Relaxed structures: Sb2TiAlO6

In Sb2TiAlO6, every Ti atom was replaced by Sc or Ir. Each began in the structure of Sb2TiAlO6, and the atoms and the lattice relaxed within its symmetry.

Sb2TiAlO6 (Pmm2), spin-polarized, unstable to distortion according to a learned potential, relaxed in rev-vdW-DF2 (VASP):
{"group": "Pmm2", "cell": {"a": 3.703, "b": 7.396, "c": 4.518}, "sites": [["Al", "1b", 0, 0.5, 0.5316], ["O", "1a", 0, 0, 0.1293], ["O", "1b", 0, 0.5, 0.1407], ["O", "1c", 0.5, 0, 0.6782], ["O", "1d", 0.5, 0.5, 0.6605], ["O", "2g", 0, 0.2604, 0.6711], ["Sb", "2h", 0.5, 0.2619, 0.9565], ["Ti", "1a", 0, 0, 0.5206]]}

Sb2TiAlO6 (Pmm2), spin-polarized, unstable to distortion according to a learned potential, relaxed in LDA (SIESTA) (doubtful: it relaxed to a cell whose proportions differ from the given one's by over 8%):
{"group": "Pmm2", "cell": {"a": 3.754, "b": 7.533, "c": 4.052}, "sites": [["Al", "1b", 0, 0.5, 0.5618], ["O", "1a", 0, 0, 0.1066], ["O", "1b", 0, 0.5, 0.1154], ["O", "1c", 0.5, 0, 0.657], ["O", "1d", 0.5, 0.5, 0.6488], ["O", "2g", 0, 0.2571, 0.6563], ["Sb", "2h", 0.5, 0.2648, 0.9857], ["Ti", "1a", 0, 0, 0.5423]]}

Sb2ScAlO6 (Pmm2), unstable to distortion according to a learned potential, relaxed in LDA (SIESTA):
{"group": "Pmm2", "cell": {"a": 3.683, "b": 7.265, "c": 4.57}, "sites": [["Al", "1b", 0, 0.5, 0.5336], ["O", "1a", 0, 0, 0.1024], ["O", "1b", 0, 0.5, 0.1474], ["O", "1c", 0.5, 0, 0.6841], ["O", "1d", 0.5, 0.5, 0.6573], ["O", "2g", 0, 0.2653, 0.6756], ["Sb", "2h", 0.5, 0.2565, 0.9606], ["Sc", "1a", 0, 0, 0.5188]]}

Sb2IrAlO6 (Pmm2), unstable to distortion according to a learned potential, relaxed in LDA (SIESTA):
{"group": "Pmm2", "cell": {"a": 3.814, "b": 7.55, "c": 3.991}, "sites": [["Al", "1b", 0, 0.5, 0.5629], ["Ir", "1a", 0, 0, 0.5732], ["O", "1a", 0, 0, 0.0701], ["O", "1b", 0, 0.5, 0.1082], ["O", "1c", 0.5, 0, 0.6689], ["O", "1d", 0.5, 0.5, 0.6518], ["O", "2g", 0, 0.2596, 0.6496], ["Sb", "2h", 0.5, 0.2602, 0.9908]]}

Sb2ScAlO6 (Pmm2), held on the lattice of Sb2TiAlO6, relaxed in rev-vdW-DF2 (VASP):
{"group": "Pmm2", "cell": {"a": 3.703, "b": 7.397, "c": 4.518}, "sites": [["Al", "1b", 0, 0.5, 0.5356], ["O", "1a", 0, 0, 0.0998], ["O", "1b", 0, 0.5, 0.1462], ["O", "1c", 0.5, 0, 0.6878], ["O", "1d", 0.5, 0.5, 0.6623], ["O", "2g", 0, 0.2664, 0.6741], ["Sb", "2h", 0.5, 0.257, 0.957], ["Sc", "1a", 0, 0, 0.5221]]}

Sb2ScAlO6 (Pmm2), held on the lattice of Sb2TiAlO6, relaxed in LDA (SIESTA) (doubtful: it relaxed to a cell whose proportions differ from the given one's by over 8%):
{"group": "Pmm2", "cell": {"a": 3.752, "b": 7.534, "c": 4.056}, "sites": [["Al", "1b", 0, 0.5, 0.564], ["O", "1a", 0, 0, 0.0803], ["O", "1b", 0, 0.5, 0.1223], ["O", "1c", 0.5, 0, 0.6787], ["O", "1d", 0.5, 0.5, 0.6526], ["O", "2g", 0, 0.265, 0.6591], ["Sb", "2h", 0.5, 0.2572, 0.9781], ["Sc", "1a", 0, 0, 0.5439]]}
